Hf2WAl3 (R-3m)

The starting structure is a calculated one from the Alexandria database (agm005845150).

The geometry is from r2SCAN (our DFT code, 500 eV cutoff) under symmetry constraints. Values from the hybrid HSE06 (our DFT code) follow a separate relaxation.

Computing times, on virtual CPUs of a shared Intel Xeon server
Method | k-points | One run
r2SCAN (our DFT code) | 9×9×9 | 89 s on 1 CPU
rMS-RPBEl (VASP) | 9×9×9 | not given
r2SCAN+SOC (our DFT code) | 9×9×9 | 99 s on 2 CPUs
HSE06 (our DFT code) | 7×7×7 | 63 s on 4 CPUs
One run is the wall time to compute the 6-atom cell from scratch, at fixed geometry with those k-points, plus any analysis of its bands, orbitals and charges, which differs between methods.

The plasma energy is the unscreened one, from the bands' slopes on the Fermi surface, which was sampled on a fine grid of its own, and not on the k-mesh. It is not the plasmon's energy, which is shifted by transitions between bands. Among metals that have been measured, Drude fits to optical data mostly come within 10% of such values for simple and noble metals. They are up to about 40% lower for transition metals and their compounds, and lower still for strongly correlated ones. The mean over directions is a root mean square. Spin-orbit coupling can matter with Hf and W: in tests on metals with 5d elements, it lowered the plasma energy by 5% typically and 17% at most. The resistivity is only the part that phonons cause in a perfect, ordered crystal, by the Boltzmann equation with harmonic phonons and no thermal expansion. In tests, half of 74 compounds measured 1.1 to 2 times r2SCAN's value, or 1.2 to 2.1 times PBEsol's, in part from their defects. A quarter measured more, carbides often several times as much, and a few about a third less than was computed. Spin-orbit coupling is left out, and can matter with Hf or W: in tests with Ta, W, Re, Ir and Pt, leaving it out put the resistivity 4 to 36% low. The mean over directions is the inverse of the mean conductivity, and is near a polycrystal's value. HSE06 tends to make a metal's bands too wide and its moments too large, so a GGA is often nearer to measurement.

The crystal is trigonal, R-3m (No. 166, hexagonal axes), with a = 5.258 Å, c = 13.099 Å. Its sites are Al 9d (0, 1/2, 1/2); Hf 6c (0, 0, 0.3710); W 3a (0, 0, 0).

Property | r2SCAN | HSE06
Formation energy (eV/atom) | −0.404 | −0.398
Volume per atom (Å³) | 17.42 | 17.48
Resistivity from phonons at 300 K (mean over directions), in μΩ cm | 30.5 | n/a
Drude plasma energy (mean over directions), in eV | 4.01 | n/a

It has no band gap in r2SCAN, and the states at the Fermi level are mainly Hf d and W d. It has none in HSE06 either. PBEsol in our DFT code disagrees on the resistivity from phonons at 300 K (mean over directions), giving 40.0 μΩ cm.

At 0 K, r2SCAN finds no imaginary vibration in a supercell of 48 atoms.